Relaxed structures: Ag2Nb3S6Te

In Ag2Nb3S6Te, every Ag atom was replaced by Li, Na, Cu or Au. Each began in the structure of Ag2Nb3S6Te, and the atoms and the lattice relaxed within its symmetry.

Ag2Nb3S6Te (Amm2), relaxed in PBEsol (VASP):
{"group": "Amm2", "cell": {"a": 8.167, "b": 9.793, "c": 5.662}, "sites": [["Ag", "4d", 0, 0.1725, 0.4929], ["Nb", "2b", 0.5, 0, 0.3765], ["Nb", "4e", 0.5, 0.1699, 0.8664], ["S", "4c", 0.3163, 0, 0.0377], ["S", "8f", 0.3046, 0.1668, 0.5358], ["Te", "2a", 0, 0, 0.043]]}

Ag2Nb3S6Te (Amm2), relaxed in WC (ABINIT):
{"group": "Amm2", "cell": {"a": 8.185, "b": 9.823, "c": 5.68}, "sites": [["Ag", "4d", 0, 0.1738, 0.4911], ["Nb", "2b", 0.5, 0, 0.377], ["Nb", "4e", 0.5, 0.17, 0.8667], ["S", "4c", 0.3167, 0, 0.0381], ["S", "8f", 0.3048, 0.1668, 0.5363], ["Te", "2a", 0, 0, 0.0429]]}

Ag2Nb3S6Te (Amm2), relaxed in r2SCAN+rVV10 (VASP):
{"group": "Amm2", "cell": {"a": 8.215, "b": 9.958, "c": 5.759}, "sites": [["Ag", "4d", 0, 0.172, 0.483], ["Nb", "2b", 0.5, 0, 0.3783], ["Nb", "4e", 0.5, 0.1697, 0.8688], ["S", "4c", 0.3164, 0, 0.0402], ["S", "8f", 0.3056, 0.1668, 0.5379], ["Te", "2a", 0, 0, 0.0429]]}

Ag2Nb3S6Te (Amm2), relaxed in LDA (SIESTA):
{"group": "Amm2", "cell": {"a": 8.163, "b": 9.733, "c": 5.626}, "sites": [["Ag", "4d", 0, 0.1762, 0.487], ["Nb", "2b", 0.5, 0, 0.3787], ["Nb", "4e", 0.5, 0.1704, 0.8674], ["S", "4c", 0.3172, 0, 0.039], ["S", "8f", 0.3039, 0.1668, 0.5372], ["Te", "2a", 0, 0, 0.0427]]}

Li2Nb3S6Te (Amm2), relaxed in LDA (SIESTA):
{"group": "Amm2", "cell": {"a": 8.144, "b": 9.82, "c": 5.68}, "sites": [["Li", "4d", 0, 0.169, 0.4867], ["Nb", "2b", 0.5, 0, 0.3795], ["Nb", "4e", 0.5, 0.1704, 0.8677], ["S", "4c", 0.3188, 0, 0.0387], ["S", "8f", 0.3044, 0.1668, 0.5385], ["Te", "2a", 0, 0, 0.037]]}

Na2Nb3S6Te (P-62m), relaxed in LDA (SIESTA):
{"group": "P-62m", "cell": {"a": 5.712, "c": 8.474}, "sites": [["Na", "2c", "1/3", "2/3", 0], ["Nb", "3g", 0, 0.6639, 0.5], ["S", "2e", 0, 0, 0.3197], ["S", "4h", "1/3", "2/3", 0.3166], ["Te", "1a", 0, 0, 0]]}

Cu2Nb3S6Te (Amm2), relaxed in LDA (SIESTA):
{"group": "Amm2", "cell": {"a": 7.817, "b": 9.752, "c": 5.612}, "sites": [["Cu", "4d", 0, 0.1387, 0.5236], ["Nb", "2b", 0.5, 0, 0.6118], ["Nb", "4e", 0.5, 0.1743, 0.1353], ["S", "4c", 0.32, 0, 0.9588], ["S", "8f", 0.2889, 0.1658, 0.4627], ["Te", "2a", 0, 0, 0.945]]}

Au2Nb3S6Te (P-62m), relaxed in WC (ABINIT):
{"group": "P-62m", "cell": {"a": 5.674, "c": 8.05}, "sites": [["Au", "2c", "1/3", "2/3", 0], ["Nb", "3g", 0, 0.6576, 0.5], ["S", "2e", 0, 0, 0.3168], ["S", "4h", "1/3", "2/3", 0.3005], ["Te", "1a", 0, 0, 0]]}

Au2Nb3S6Te (P-62m), relaxed in r2SCAN+rVV10 (VASP):
{"group": "P-62m", "cell": {"a": 5.756, "c": 8.04}, "sites": [["Au", "2c", "1/3", "2/3", 0], ["Nb", "3g", 0, 0.658, 0.5], ["S", "2e", 0, 0, 0.3162], ["S", "4h", "1/3", "2/3", 0.2996], ["Te", "1a", 0, 0, 0]]}

Au2Nb3S6Te (P-62m), relaxed in LDA (SIESTA):
{"group": "P-62m", "cell": {"a": 5.61, "c": 8.061}, "sites": [["Au", "2c", "1/3", "2/3", 0], ["Nb", "3g", 0, 0.6572, 0.5], ["S", "2e", 0, 0, 0.3171], ["S", "4h", "1/3", "2/3", 0.3006], ["Te", "1a", 0, 0, 0]]}

Au2Nb3S6Te (Amm2), held on the lattice of Ag2Nb3S6Te, relaxed in PBEsol (VASP):
{"group": "Amm2", "cell": {"a": 8.167, "b": 9.793, "c": 5.662}, "sites": [["Au", "4d", 0, 0.1673, 0.5296], ["Nb", "2b", 0.5, 0, 0.3714], ["Nb", "4e", 0.5, 0.1708, 0.8588], ["S", "4c", 0.3167, 0, 0.0298], ["S", "8f", 0.3017, 0.1667, 0.5298], ["Te", "2a", 0, 0, 0.0299]]}

Au2Nb3S6Te (Amm2), held on the lattice of Ag2Nb3S6Te, relaxed in LDA (SIESTA):
{"group": "Amm2", "cell": {"a": 8.163, "b": 9.733, "c": 5.627}, "sites": [["Au", "4d", 0, 0.1667, 0.5293], ["Nb", "2b", 0.5, 0, 0.372], ["Nb", "4e", 0.5, 0.1711, 0.8586], ["S", "4c", 0.3176, 0, 0.0299], ["S", "8f", 0.3022, 0.1667, 0.5298], ["Te", "2a", 0, 0, 0.03]]}
